Cubic HfFeMg4 from first principles

HfFeMg4 was modelled from HfFeZn4 (F-43m) by replacing Zn by Mg.

Our DFT code relaxed the cell in PBEsol, with our DFT code's soft PAW datasets, plane waves to 420 eV, Gaussian smearing of 0.1 eV. A copy was also relaxed with the machine-learned potential SevenNet-l3i5 and r2SCAN (VASP).

Computing times, on virtual CPUs of a shared AMD EPYC server
Method | k-points | One run
PBEsol (our DFT code) | 9×9×9 | 50 s on 1 CPU
r2SCAN (VASP) | 9×9×9 | not given
mBEEF (VASP) | 9×9×9 | not given
HSE06 (our DFT code) | 5×5×5 | 87 s on 4 CPUs
HISS (our DFT code) | 5×5×5 | 1.9 min on 4 CPUs
SevenNet-l3i5 | n/a | under 1 s on 1 CPU
PBEsol+DMFT (w2dynamics) | 12×12×12 | not given
One run is the wall time to compute the 6-atom cell from scratch, at fixed geometry with those k-points, plus any analysis of its bands, orbitals and charges, which differs between methods. DMFT's k-points and times are for primitive cells, which can have fewer atoms, and one run covers its bands and all the iterations of its loop.

A machine-learned potential finds that this structure, once disturbed, distorts and gains at least 252 meV per atom. The density of states is a broadened average over interpolated bands, and can be 20% or more from the value at the Fermi level itself. Bulk HfFeMg4 was computed with parallel spins. At its relaxed geometry under PBEsol, the lower of two antiparallel starts ends about 30 meV per magnetic atom lower, so the moment, gap and stability given are not the ground state's.

The crystal is cubic (F-43m). Its primitive cell in extended XYZ format, in Å:
6
Lattice="0 3.8724 3.8724 3.8724 0 3.8724 3.8724 3.8724 0" pbc="T T T"
Fe 5.809 5.809 5.809
Mg 4.838 2.906 4.838
Mg 4.838 4.838 2.906
Mg 2.906 2.906 2.906
Mg 2.906 4.838 4.838
Hf 0 0 0

Formation energy (eV/atom): PBEsol gives 0.509, SevenNet-l3i5 gives 0.469, r2SCAN gives 0.456
Spin moment per atom (μB): PBEsol gives 0.13, r2SCAN gives 0.14
Volume per atom (Å³): PBEsol gives 19.36, SevenNet-l3i5 gives 20.23, r2SCAN gives 20.00
Density of states at E_F (states/eV per atom): PBEsol gives 0.67, r2SCAN gives 0.57
Highest phonon at Γ (cm⁻¹): PBEsol gives 485, SevenNet-l3i5 gives 481

It has no band gap in PBEsol, and the states at the Fermi level are mainly Hf d and Fe d. Dynamical mean-field theory (PBEsol+DMFT in w2dynamics; U = 6.6 eV and J = 0.82 eV on Fe d) describes the paramagnet at 600 K. Such results depend on U and J. The paramagnet is a bad metal with frozen moments, and no quasiparticles at the Fermi level. It has unscreened d moments of up to 1.7 μB.

At 0 K, PBEsol finds it unstable in this magnetic order. In PBEsol it is unstable against its elements.